Na6SiTe (P-6m2)

This crystal was derived from Ag6CSe (P-6m2; itself made from Li3Sb by substitution) by replacing Se by Te, then replacing Ag by Na, then replacing C by Si.

How was it computed?
GPAW relaxed the cell in PBE, with GPAW's PBE PAW data sets, plane waves to 500 eV, Gaussian smearing of 0.1 eV. A copy was also relaxed with the machine-learned potential PET-OMat-S.

Computing times, on virtual CPUs of a shared server
Method | k-points | One run
PBE (GPAW) | 8×8×4 | 97 s on 2 CPUs
PET-OMat-S | n/a | under 1 s on 1 CPU
One run is the wall time to compute the 8-atom cell from scratch, at fixed geometry with those k-points, plus any analysis of its bands, orbitals and charges, which differs between methods.

The density of states is a broadened average over interpolated bands, and can be 20% or more from the value at the Fermi level itself.

Where are the atoms?
The crystal is hexagonal (P-6m2). Its primitive cell in JSON:
{"lattice_angstrom": [[5.3121, 0.0, 0.0], [-2.656, 4.6004, 0.0], [0.0, 0.0, 9.5879]], "species": ["Si", "Te", "Na", "Na", "Na", "Na", "Na", "Na"], "fractional": [[0.3333, 0.6667, 0.0], [0.6667, 0.3333, 0.5], [0.3333, 0.6667, 0.699], [0.6667, 0.3333, 0.1503], [0.0, 0.0, 0.0], [0.0, 0.0, 0.5], [0.3333, 0.6667, 0.301], [0.6667, 0.3333, 0.8497]]}

What does the calculation predict?
Property | PBE | PET-OMat-S
Formation energy (eV/atom) | −0.265 | −0.272
Volume per atom (Å³) | 29.29 | 29.26
Bulk modulus (GPa) | n/a | 16
Density of states at E_F (states/eV per atom) | 0.23 | n/a

It has no band gap in PBE.

What is known of its stability?
At 0 K, PET-OMat-S finds it unstable, with imaginary vibration in a supercell of 32 atoms (down to 46i cm⁻¹).